Relaxed structures: Ti8C4N3O

One point defect at a time was put into Ti8C4N3O: Ti vacancy (next to 3 C and 3 N); Ti vacancy (next to 3 C, 2 N and 1 O); O interstitial. The perfect cell has 32 atoms. Its lattice was held, and the atoms relaxed.

Ti8C4N3O (R-3m), relaxed in r2SCAN:
{"group": "R-3m", "cell": {"a": 6.047, "c": 14.908}, "sites": [["C", "3a", 0, 0, 0], ["C", "9e", 0, 0.5, 0], ["N", "9d", 0, 0.5, 0.5], ["O", "3b", 0, 0, 0.5], ["Ti", "6c", 0, 0, 0.2506], ["Ti", "18h", 0.0063, 0.5032, 0.7471]]}

Ti8C4N3O (R-3m), relaxed in PBEsol:
{"group": "R-3m", "cell": {"a": 6.005, "c": 14.794}, "sites": [["C", "3a", 0, 0, 0], ["C", "9e", 0, 0.5, 0], ["N", "9d", 0, 0.5, 0.5], ["O", "3b", 0, 0, 0.5], ["Ti", "6c", 0, 0, 0.2503], ["Ti", "18h", 0.006, 0.503, 0.7476]]}

A neutral Ti vacancy (next to 3 C and 3 N) in Ti8C4N3O (R-3m), 32-atom cell, relaxed in r2SCAN:
{"group": "R3m", "cell": {"a": 6.047, "c": 29.816}, "sites": [["C", "3a", 0, 0, 0.0007], ["C", "3a", 0, 0, 0.4995], ["C", "9b", 0.008, 0.504, 0.501], ["C", "9b", 0.1679, 0.3359, 0.3331], ["N", "9b", 0.0001, 0.5001, 0.2506], ["N", "9b", 0.1731, 0.3463, 0.081], ["O", "3a", 0, 0, 0.2495], ["O", "3a", 0, 0, 0.7507], ["Ti", "3a", 0, 0, 0.3749], ["Ti", "3a", 0, 0, 0.6254], ["Ti", "3a", 0, 0, 0.8755], ["Ti", "9b", 0.0022, 0.5011, 0.8719], ["Ti", "9b", 0.0031, 0.5015, 0.126], ["Ti", "9b", 0.0058, 0.5029, 0.6265], ["Ti", "9b", 0.1729, 0.3458, 0.7095]]}

A neutral Ti vacancy (next to 3 C and 3 N) in Ti8C4N3O (R-3m), 32-atom cell, relaxed in PBEsol:
{"group": "R3m", "cell": {"a": 6.005, "c": 29.588}, "sites": [["C", "3a", 0, 0, 0.0006], ["C", "3a", 0, 0, 0.4995], ["C", "9b", 0.0058, 0.5029, 0.5007], ["C", "9b", 0.1678, 0.3356, 0.3332], ["N", "9b", 0.1667, 0.3334, 0.5837], ["N", "9b", 0.1723, 0.3446, 0.0814], ["O", "3a", 0, 0, 0.2496], ["O", "3a", 0, 0, 0.7506], ["Ti", "3a", 0, 0, 0.3747], ["Ti", "3a", 0, 0, 0.6252], ["Ti", "3a", 0, 0, 0.8756], ["Ti", "9b", 0.0015, 0.5007, 0.8723], ["Ti", "9b", 0.0033, 0.5017, 0.1257], ["Ti", "9b", 0.0055, 0.5028, 0.6263], ["Ti", "9b", 0.1723, 0.3446, 0.7096]]}

A neutral Ti vacancy (next to 3 C, 2 N and 1 O) in Ti8C4N3O (R-3m), 32-atom cell, relaxed in r2SCAN:
31
Lattice="-6.0465 0 0 3.0233 -5.2365 0 3.0233 -1.7455 9.9388" pbc="T T T"
C -4.54 -2.604 0.006
C -3.038 -0.002 0.006
Ti -3.025 -3.52 1.2
Ti -0.002 -3.49 1.232
Ti -4.558 -0.86 1.199
Ti -1.487 -0.857 1.2
N -1.506 -4.371 2.47
N 1.513 -4.364 2.503
O -3.023 -1.746 2.472
N 0.009 -1.747 2.47
Ti -1.496 -2.627 3.735
Ti 0.039 -5.195 3.823
Ti 3.009 -5.228 3.783
Ti 1.495 -2.672 3.823
C -2.973 -3.469 4.931
C -0.035 -3.471 4.941
C -1.505 -0.927 4.931
C 1.517 -0.876 4.983
Ti -1.486 -4.351 6.181
Ti 0.002 -1.774 6.181
Ti -3.017 -1.749 6.206
N -1.513 -2.618 7.433
N -0.067 -5.268 7.522
O 3.088 -5.274 7.515
N 1.505 -2.545 7.522
Ti 0.02 -3.502 8.636
Ti 1.473 -6.087 8.671
Ti 4.549 -6.117 8.74
Ti 2.985 -3.469 8.671
C 1.509 -4.362 9.925
C -3.016 -1.75 9.934

A neutral Ti vacancy (next to 3 C, 2 N and 1 O) in Ti8C4N3O (R-3m), 32-atom cell, relaxed in PBEsol:
31
Lattice="-6.0045 0 0 3.0023 -5.2001 0 3.0023 -1.7334 9.8628" pbc="T T T"
C -4.508 -2.587 0.002
C -3.016 -0.002 0.002
Ti -3.004 -3.494 1.197
Ti -0.002 -3.465 1.227
Ti -4.525 -0.854 1.197
Ti -1.479 -0.851 1.197
N -1.496 -4.34 2.457
N 1.502 -4.334 2.481
O -3.001 -1.734 2.457
N 0.008 -1.735 2.457
Ti 2.991 -5.193 3.744
Ti -1.485 -2.609 3.703
Ti 0.034 -5.162 3.782
Ti 1.485 -2.649 3.782
C -2.961 -3.451 4.903
C -0.024 -3.453 4.913
C -4.499 -0.869 4.942
C -1.494 -0.911 4.903
Ti -1.477 -4.322 6.141
Ti 0.002 -1.76 6.141
Ti -2.998 -1.736 6.163
O 3.058 -5.232 7.449
N -1.502 -2.599 7.377
N -0.058 -5.228 7.454
N 1.496 -2.535 7.454
Ti 1.465 -6.047 8.601
Ti 0.016 -3.476 8.571
Ti 2.967 -3.445 8.601
Ti 4.516 -6.074 8.672
C 1.498 -4.332 9.85
C -2.995 -1.738 9.857

A neutral O interstitial in Ti8C4N3O (R-3m), 32-atom cell, relaxed in r2SCAN:
33
Lattice="-6.0465 0 0 3.0233 -5.2365 0 3.0233 -1.7455 9.9388" pbc="T T T"
C -4.509 -2.617 0
C -6.019 -0.001 0.002
C -2.998 -0.001 0
Ti -2.981 -3.514 1.184
Ti 0.022 -3.489 1.19
Ti -4.53 -0.861 1.208
Ti -1.457 -0.875 1.184
O -2.973 -1.76 2.355
N -1.491 -4.35 2.483
N 1.504 -4.344 2.465
N 0.011 -1.747 2.483
Ti 0.051 -5.073 3.685
Ti 1.408 -2.722 3.685
Ti 2.981 -5.197 3.753
Ti -1.459 -2.634 3.772
O -3.574 -1.413 4.562
C 1.619 -6.073 5.014
C 4.4 -6.016 5.046
C 3.058 -3.58 5.014
C -0.008 -3.471 4.984
Ti -1.486 -4.294 6.209
Ti 1.503 -4.344 6.169
Ti -0.035 -1.78 6.209
Ti -2.964 -1.765 6.36
N 0.024 -5.241 7.483
O 3.042 -5.233 7.485
N -1.506 -2.607 7.492
N 1.541 -2.614 7.483
Ti 4.591 -6.127 8.749
Ti 0.034 -3.496 8.715
Ti 1.514 -6.12 8.765
Ti 3.047 -3.466 8.765
C 1.534 -4.362 9.936

A neutral O interstitial in Ti8C4N3O (R-3m), 32-atom cell, relaxed in PBEsol:
33
Lattice="-6.0045 0 0 3.0023 -5.2001 0 3.0023 -1.7334 9.8628" pbc="T T T"
C -4.479 -2.597 0.001
C -5.979 0 0.001
C -2.98 0 0.001
Ti -2.965 -3.489 1.18
Ti 0.018 -3.463 1.188
Ti -4.5 -0.854 1.205
Ti -1.451 -0.865 1.18
O -2.959 -1.743 2.341
N 1.494 -4.314 2.439
N -1.487 -4.313 2.461
N 0.003 -1.734 2.461
Ti 0.046 -5.042 3.649
Ti 1.4 -2.697 3.649
Ti 2.962 -5.162 3.707
Ti -1.451 -2.614 3.734
O -3.524 -1.417 4.537
C -0.009 -3.447 4.944
C 1.607 -6.029 4.976
C 4.383 -5.982 4.994
C 3.036 -3.555 4.976
Ti 1.494 -4.314 6.129
Ti -1.476 -4.268 6.171
Ti -0.031 -1.765 6.171
Ti -2.937 -1.756 6.329
N 0.023 -5.202 7.428
O 3.022 -5.197 7.426
N -1.488 -2.593 7.442
N 1.527 -2.597 7.428
Ti 0.032 -3.47 8.644
Ti 1.505 -6.075 8.691
Ti 4.555 -6.082 8.678
Ti 3.025 -3.444 8.691
C 1.521 -4.33 9.861
